Crystal record: Ge2Sn7C (Imm2)

This crystal was modelled from Ge2Si7C (Imm2; itself made from Si by substitution) by replacing Si by Sn.

How was it computed?
VASP relaxed the cell in r2SCAN, with PBE PAW potentials (C, Ge_d, Sn_d), a 520 eV cutoff, Gaussian smearing of 0.1 eV. A copy was also relaxed with the machine-learned potential PET-OMat-S.

Computing times, on virtual CPUs of a shared Intel Xeon server
Method | k-points | One run
r2SCAN (VASP) | 8×8×8 | 3.2 min on 16 CPUs
HSE06 (VASP) | 4×4×4 | 45 min on 16 CPUs
PET-OMat-S | n/a | under 1 s on 1 CPU
One run is the wall time to compute the 10-atom cell from scratch, at fixed geometry with those k-points, plus any analysis of its bands, orbitals and charges, which differs between methods.

A machine-learned potential finds that this structure, once disturbed, distorts and gains at least 40 meV per atom. The formation energy's elemental references include diamond-cubic C. The density of states is a broadened average over interpolated bands, and can be 20% or more from the value at the Fermi level itself.

What does the calculation predict?
Property | r2SCAN | PET-OMat-S
Formation energy (eV/atom) | 0.413 | 0.384
Volume per atom (Å³) | 28.54 | 29.41
Density of states at E_F (states/eV per atom) | 0.23 | n/a

It has no band gap in r2SCAN. The tight-binding model GFN1-xTB has no result, as it relaxes the crystal to another structure.

What is known of its stability?
At 0 K, PET-OMat-S finds it unstable, with imaginary vibration at the zone centre (down to 163i cm⁻¹). In r2SCAN it is unstable against its elements.

Where are the atoms?
Orthorhombic, Imm2 (No. 44), with a = 4.257 Å, b = 4.312 Å, c = 31.087 Å
C 2b (1/2, 0, 0.4431)
Sn 2b (0, 1/2, 0.1495), 2a (0, 0, 0.0928), 2a (0, 0, 0.7078), 2b (0, 1/2, 0.3642), 2a (0, 0, 0.3078), 2b (1/2, 0, 0.0357), 2a (0, 0, 0.4775)
Ge 2b (1/2, 0, 0.2571), 2a (0, 0, 0.9145)